Relaxed structures: Bi2Pd

In Bi2Pd, every Pd atom was replaced by Zn or Cd. Each began in the structure of Bi2Pd, and the atoms and the lattice relaxed within its symmetry.

Bi2Pd (I4/mmm), relaxed in LDA (VASP):
{"group": "I4/mmm", "cell": {"a": 3.341, "c": 12.665}, "sites": [["Bi", "4e", 0, 0, 0.3631], ["Pd", "2a", 0, 0, 0]]}

Bi2Zn (I4/mmm), relaxed in LDA (VASP):
{"group": "I4/mmm", "cell": {"a": 3.52, "c": 12.083}, "sites": [["Bi", "4e", 0, 0, 0.3626], ["Zn", "2a", 0, 0, 0]]}

Bi2Zn (I4/mmm), relaxed in r2SCAN+rVV10 (our DFT code):
{"group": "I4/mmm", "cell": {"a": 3.648, "c": 12.102}, "sites": [["Bi", "4e", 0, 0, 0.3712], ["Zn", "2a", 0, 0, 0]]}

Bi2Cd (I4/mmm), relaxed in LDA (VASP):
{"group": "I4/mmm", "cell": {"a": 3.371, "c": 14.248}, "sites": [["Bi", "4e", 0, 0, 0.3447], ["Cd", "2a", 0, 0, 0]]}

Bi2Cd (I4/mmm), relaxed in r2SCAN+rVV10 (our DFT code):
{"group": "I4/mmm", "cell": {"a": 3.383, "c": 14.772}, "sites": [["Bi", "4e", 0, 0, 0.3457], ["Cd", "2a", 0, 0, 0]]}

Bi2Cd (I4/mmm), held on the lattice of Bi2Pd, relaxed in PBE+D3(BJ) (our DFT code):
{"group": "I4/mmm", "cell": {"a": 3.374, "c": 12.677}, "sites": [["Bi", "4e", 0, 0, 0.3437], ["Cd", "2a", 0, 0, 0]]}

Bi2Cd (I4/mmm), held on the lattice of Bi2Pd, relaxed in LDA (VASP):
{"group": "I4/mmm", "cell": {"a": 3.341, "c": 12.66}, "sites": [["Bi", "4e", 0, 0, 0.3445], ["Cd", "2a", 0, 0, 0]]}

Bi2Cd (I4/mmm), held on the lattice of Bi2Pd, relaxed in r2SCAN+rVV10 (our DFT code):
{"group": "I4/mmm", "cell": {"a": 3.371, "c": 12.975}, "sites": [["Bi", "4e", 0, 0, 0.3451], ["Cd", "2a", 0, 0, 0]]}
